Relaxed structures: Ba2Ag

In Ba2Ag, one Ag atom in 9 (site 1 of 2) was replaced by Zn, Pd or Cd. All runs used one cell of 27 atoms, in which the atoms and the lattice relaxed.

Ba2Ag (P31m), relaxed in r2SCAN:
{"group": "P31m", "cell": {"a": 9.134, "c": 5.275}, "sites": [["Ag", "1a", 0, 0, 0.9973], ["Ag", "2b", "1/3", "2/3", 0.5046], ["Ba", "3c", 0, 0.2656, 0.4992], ["Ba", "3c", 0, 0.5995, 0.9986]]}

Ba2Ag (P31m), relaxed in HSE06:
{"group": "P31m", "cell": {"a": 9.398, "c": 5.252}, "sites": [["Ag", "1a", 0, 0, 0.0022], ["Ag", "2b", "1/3", "2/3", 0.4952], ["Ba", "3c", 0, 0.2617, 0.5008], ["Ba", "3c", 0, 0.5957, 0.0017]]}

Ba2Ag (P31m), relaxed in HSE12s:
{"group": "P31m", "cell": {"a": 9.454, "c": 5.255}, "sites": [["Ag", "1a", 0, 0, 0.9984], ["Ag", "2b", "1/3", "2/3", 0.5035], ["Ba", "3c", 0, 0.2609, 0.4995], ["Ba", "3c", 0, 0.5951, 0.9987]]}

Zn substituting for Ag (site 1 of 2) in Ba2Ag (P31m), 1 in 9, relaxed in r2SCAN:
{"group": "R3m", "cell": {"a": 15.689, "c": 16.067}, "sites": [["Ag", "3a", 0, 0, 0.339], ["Ag", "3a", 0, 0, 0.662], ["Ag", "18c", 0.0002, 0.3314, 0.8312], ["Ba", "9b", 0.0592, 0.5296, 0.3315], ["Ba", "9b", 0.0642, 0.5321, 0.0029], ["Ba", "9b", 0.0765, 0.5382, 0.6678], ["Ba", "9b", 0.1722, 0.0861, 0.8276], ["Ba", "9b", 0.1768, 0.0884, 0.1742], ["Ba", "9b", 0.1796, 0.0898, 0.4993], ["Zn", "3a", 0, 0, 0.0018]]}

Zn substituting for Ag (site 1 of 2) in Ba2Ag (P31m), 1 in 9, relaxed in PBEsol:
{"group": "R3m", "cell": {"a": 15.451, "c": 15.329}, "sites": [["Ag", "3a", 0, 0, 0.3376], ["Ag", "3a", 0, 0, 0.6622], ["Ag", "18c", 0.0005, 0.3323, 0.8328], ["Ba", "9b", 0.0573, 0.5286, 0.3318], ["Ba", "9b", 0.062, 0.531, 0.0015], ["Ba", "9b", 0.0713, 0.5357, 0.6672], ["Ba", "9b", 0.1704, 0.0852, 0.8278], ["Ba", "9b", 0.1734, 0.0867, 0.173], ["Ba", "9b", 0.1758, 0.0879, 0.4995], ["Zn", "3a", 0, 0, 0.0012]]}

Zn substituting for Ag (site 1 of 2) in Ba2Ag (P31m), 1 in 9, relaxed in HSE06:
{"group": "R3m", "cell": {"a": 16.158, "c": 15.995}, "sites": [["Ag", "3a", 0, 0, 0.3382], ["Ag", "3a", 0, 0, 0.6606], ["Ag", "18c", 0.0001, 0.3317, 0.8328], ["Ba", "9b", 0.0566, 0.5283, 0.3306], ["Ba", "9b", 0.0611, 0.5306, 0.0023], ["Ba", "9b", 0.0751, 0.5375, 0.6678], ["Ba", "9b", 0.1702, 0.0851, 0.8268], ["Ba", "9b", 0.1744, 0.0872, 0.1747], ["Ba", "9b", 0.1766, 0.0883, 0.4986], ["Zn", "3a", 0, 0, 0.0021]]}

Pd substituting for Ag (site 1 of 2) in Ba2Ag (P31m), 1 in 9, relaxed in r2SCAN:
{"group": "R3m", "cell": {"a": 15.779, "c": 15.642}, "sites": [["Ag", "3a", 0, 0, 0.33], ["Ag", "3a", 0, 0, 0.6715], ["Ag", "18c", 0.0002, 0.3339, 0.8318], ["Ba", "9b", 0.0569, 0.5285, 0.6647], ["Ba", "9b", 0.0626, 0.5313, 0.9992], ["Ba", "9b", 0.0782, 0.5391, 0.3375], ["Ba", "9b", 0.1721, 0.0861, 0.1543], ["Ba", "9b", 0.1737, 0.0868, 0.4976], ["Ba", "9b", 0.1745, 0.0872, 0.8486], ["Pd", "3a", 0, 0, 0.0015]]}

Pd substituting for Ag (site 1 of 2) in Ba2Ag (P31m), 1 in 9, relaxed in PBEsol:
{"group": "R3m", "cell": {"a": 15.57, "c": 14.895}, "sites": [["Ag", "3a", 0, 0, 0.329], ["Ag", "3a", 0, 0, 0.6716], ["Ag", "18c", 0.0007, 0.3337, 0.166], ["Ba", "9b", 0.0554, 0.5277, 0.6646], ["Ba", "9b", 0.0596, 0.5298, 0.9992], ["Ba", "9b", 0.0743, 0.5372, 0.3367], ["Ba", "9b", 0.1701, 0.0851, 0.155], ["Ba", "9b", 0.1707, 0.0853, 0.4973], ["Ba", "9b", 0.1716, 0.0858, 0.8481], ["Pd", "3a", 0, 0, 0.001]]}

Pd substituting for Ag (site 1 of 2) in Ba2Ag (P31m), 1 in 9, relaxed in HSE06:
{"group": "R3m", "cell": {"a": 16.27, "c": 15.526}, "sites": [["Ag", "3a", 0, 0, 0.3305], ["Ag", "3a", 0, 0, 0.6708], ["Ag", "18c", 0, 0.3326, 0.1658], ["Ba", "9b", 0.0532, 0.5266, 0.6639], ["Ba", "9b", 0.0602, 0.5301, 0.9992], ["Ba", "9b", 0.0743, 0.5372, 0.3376], ["Ba", "9b", 0.1683, 0.0841, 0.1533], ["Ba", "9b", 0.1707, 0.0854, 0.8488], ["Ba", "9b", 0.1715, 0.0857, 0.4983], ["Pd", "3a", 0, 0, 0.0006]]}

Cd substituting for Ag (site 1 of 2) in Ba2Ag (P31m), 1 in 9, relaxed in r2SCAN:
{"group": "R3m", "cell": {"a": 15.728, "c": 16.166}, "sites": [["Ag", "3a", 0, 0, 0.3407], ["Ag", "3a", 0, 0, 0.662], ["Ag", "18c", 0.0004, 0.3318, 0.8305], ["Ba", "9b", 0.0552, 0.5276, 0.331], ["Ba", "9b", 0.0678, 0.5339, 0.0041], ["Ba", "9b", 0.0717, 0.5359, 0.6679], ["Ba", "9b", 0.1733, 0.0867, 0.8233], ["Ba", "9b", 0.1767, 0.0883, 0.1753], ["Ba", "9b", 0.1798, 0.0899, 0.5029], ["Cd", "3a", 0, 0, 0.0008]]}

Cd substituting for Ag (site 1 of 2) in Ba2Ag (P31m), 1 in 9, relaxed in PBEsol:
{"group": "R3m", "cell": {"a": 15.465, "c": 15.474}, "sites": [["Ag", "3a", 0, 0, 0.339], ["Ag", "3a", 0, 0, 0.6615], ["Ag", "18c", 0.0003, 0.3324, 0.8327], ["Ba", "9b", 0.0539, 0.5269, 0.3309], ["Ba", "9b", 0.0641, 0.5321, 0.0021], ["Ba", "9b", 0.0688, 0.5344, 0.6677], ["Ba", "9b", 0.1715, 0.0858, 0.8233], ["Ba", "9b", 0.1744, 0.0872, 0.1754], ["Ba", "9b", 0.176, 0.088, 0.5016], ["Cd", "3a", 0, 0, 0.0007]]}

Cd substituting for Ag (site 1 of 2) in Ba2Ag (P31m), 1 in 9, relaxed in HSE06:
{"group": "R3m", "cell": {"a": 16.175, "c": 16.122}, "sites": [["Ag", "3a", 0, 0, 0.3401], ["Ag", "3a", 0, 0, 0.6607], ["Ag", "18c", 0.0001, 0.3319, 0.8312], ["Ba", "9b", 0.0539, 0.527, 0.3303], ["Ba", "9b", 0.0631, 0.5316, 0.0035], ["Ba", "9b", 0.0724, 0.5362, 0.6684], ["Ba", "9b", 0.1709, 0.0855, 0.8238], ["Ba", "9b", 0.1748, 0.0874, 0.1762], ["Ba", "9b", 0.1769, 0.0884, 0.501], ["Cd", "3a", 0, 0, 0.002]]}

Cd substituting for Ag (site 1 of 2) in Ba2Ag (P31m), 1 in 9, relaxed in HSE12s:
{"group": "R3m", "cell": {"a": 16.272, "c": 16.115}, "sites": [["Ag", "3a", 0, 0, 0.3396], ["Ag", "3a", 0, 0, 0.6605], ["Ag", "18c", 0.0002, 0.332, 0.8323], ["Ba", "9b", 0.0539, 0.527, 0.3301], ["Ba", "9b", 0.0629, 0.5315, 0.0031], ["Ba", "9b", 0.0717, 0.5359, 0.668], ["Ba", "9b", 0.1708, 0.0854, 0.8237], ["Ba", "9b", 0.1744, 0.0872, 0.1758], ["Ba", "9b", 0.1765, 0.0882, 0.5009], ["Cd", "3a", 0, 0, 0.0015]]}
